Relaxed structures: ZnTiO3

In ZnTiO3, one O atom in 24 was replaced by C, Si or Ge. All runs used one cell of 40 atoms, in which the atoms and the lattice relaxed.

C substituting for O in ZnTiO3 (R-3), 1 in 24, spin-polarized, relaxed in HSE06:
40
Lattice="0.045 -5.8716 -4.7006 -5.0437 2.9143 -4.6238 5.122 2.9073 -4.7143" pbc="T T T"
Zn 0.121 -0.05 -12.134
O 0.963 -1.357 -10.5
O 0.795 1.352 -10.494
O -1.479 -0.13 -10.438
Ti 2.662 -1.526 -9.67
Ti 0.142 2.89 -9.7
Ti -2.473 -1.467 -9.581
Ti 0.134 -0.102 -9.168
O 1.947 -2.905 -8.312
O 4.181 -1.412 -8.324
O 1.773 -0.219 -8.286
O 1.626 2.988 -8.303
O -0.774 4.185 -8.26
O -3.16 -2.892 -8.219
O -0.884 -1.38 -8.245
O -3.356 -0.224 -8.21
C -0.727 1.508 -8.161
Zn 0.109 -2.945 -7.428
Zn 2.6 1.436 -7.45
Zn -2.548 1.452 -7.329
Zn 2.593 -1.481 -6.653
Zn -2.46 -1.483 -6.614
Zn -0.019 2.908 -6.603
O 0.91 -4.221 -5.805
O -1.513 -3.052 -5.769
O 0.743 -1.544 -5.775
O 3.462 0.138 -5.813
O 1.02 1.34 -5.796
O -4.023 1.381 -5.779
O 3.28 2.831 -5.81
O -1.642 0.127 -5.692
O -1.808 2.88 -5.641
Ti 0.047 -0.016 -4.957
Ti 0.03 -2.932 -4.417
Ti 2.585 1.426 -4.429
Ti -2.481 1.473 -4.346
O -0.651 -1.423 -3.577
O 1.568 0.124 -3.593
O -0.822 1.29 -3.539
Zn -0.002 0.031 -1.953

C substituting for O in ZnTiO3 (R-3), 1 in 24, spin-polarized, relaxed in PBEsol:
40
Lattice="0.0357 -5.852 -4.6537 -5.0463 2.916 -4.602 5.1034 2.9076 -4.6697" pbc="T T T"
Zn 0.088 -0.021 -12.013
O 0.922 -1.356 -10.414
O -1.5 -0.097 -10.364
O 0.783 1.351 -10.427
Ti 2.624 -1.505 -9.592
Ti 0.12 2.891 -9.631
Ti -2.492 -1.451 -9.517
Ti 0.099 -0.072 -9.074
O 1.911 -2.881 -8.218
O -0.914 -1.368 -8.156
O 4.147 -1.403 -8.229
O 1.753 -0.194 -8.202
O 1.61 2.987 -8.219
O -0.781 4.205 -8.192
O -3.187 -2.866 -8.143
O -3.367 -0.202 -8.139
C -0.735 1.555 -8.088
Zn 0.083 -2.924 -7.355
Zn 2.579 1.446 -7.374
Zn -2.54 1.446 -7.288
Zn -2.466 -1.473 -6.576
Zn 2.571 -1.47 -6.608
Zn -0.018 2.905 -6.594
O 0.887 -4.216 -5.759
O 3.439 0.134 -5.764
O -4.015 1.394 -5.755
O 1.011 1.353 -5.763
O 3.27 2.825 -5.771
O -1.525 -3.031 -5.734
O 0.737 -1.543 -5.739
O -1.656 0.128 -5.666
O -1.796 2.879 -5.614
Ti 0.037 -0.011 -4.922
Ti 0.016 -2.923 -4.369
Ti 2.571 1.432 -4.382
Ti -2.485 1.48 -4.319
O -0.669 -1.406 -3.531
O 1.564 0.111 -3.549
O -0.818 1.299 -3.508
Zn -0.001 0.021 -1.944

C substituting for O in ZnTiO3 (R-3), 1 in 24, spin-polarized, relaxed in r2SCAN:
40
Lattice="0.0369 -5.8765 -4.6811 -5.0553 2.9195 -4.6169 5.114 2.9105 -4.687" pbc="T T T"
Zn 0.09 -0.04 -12.066
O 0.935 -1.365 -10.464
O 0.787 1.349 -10.466
O -1.499 -0.117 -10.415
Ti 0.12 2.889 -9.67
Ti -2.493 -1.468 -9.565
Ti 2.639 -1.524 -9.64
Ti 0.11 -0.093 -9.114
O 1.917 -2.902 -8.262
O 4.16 -1.418 -8.269
O -3.19 -2.889 -8.184
O -0.908 -1.388 -8.199
O -3.37 -0.214 -8.176
O 1.76 -0.207 -8.239
O 1.611 2.986 -8.249
O -0.785 4.206 -8.221
C -0.75 1.527 -8.124
Zn 0.085 -2.947 -7.387
Zn 2.585 1.44 -7.402
Zn -2.557 1.447 -7.305
Zn -2.47 -1.484 -6.607
Zn 2.581 -1.482 -6.638
Zn -0.019 2.913 -6.607
O 0.893 -4.235 -5.79
O -1.524 -3.046 -5.763
O 0.743 -1.549 -5.763
O 3.447 0.131 -5.79
O -4.029 1.39 -5.775
O 1.011 1.352 -5.785
O 3.28 2.831 -5.792
O -1.658 0.12 -5.686
O -1.803 2.882 -5.637
Ti 0.037 -0.016 -4.948
Ti 0.02 -2.935 -4.388
Ti 2.577 1.432 -4.395
Ti -2.492 1.477 -4.328
O -0.669 -1.419 -3.55
O 1.563 0.112 -3.564
O -0.824 1.298 -3.521
Zn 0 0.023 -1.956
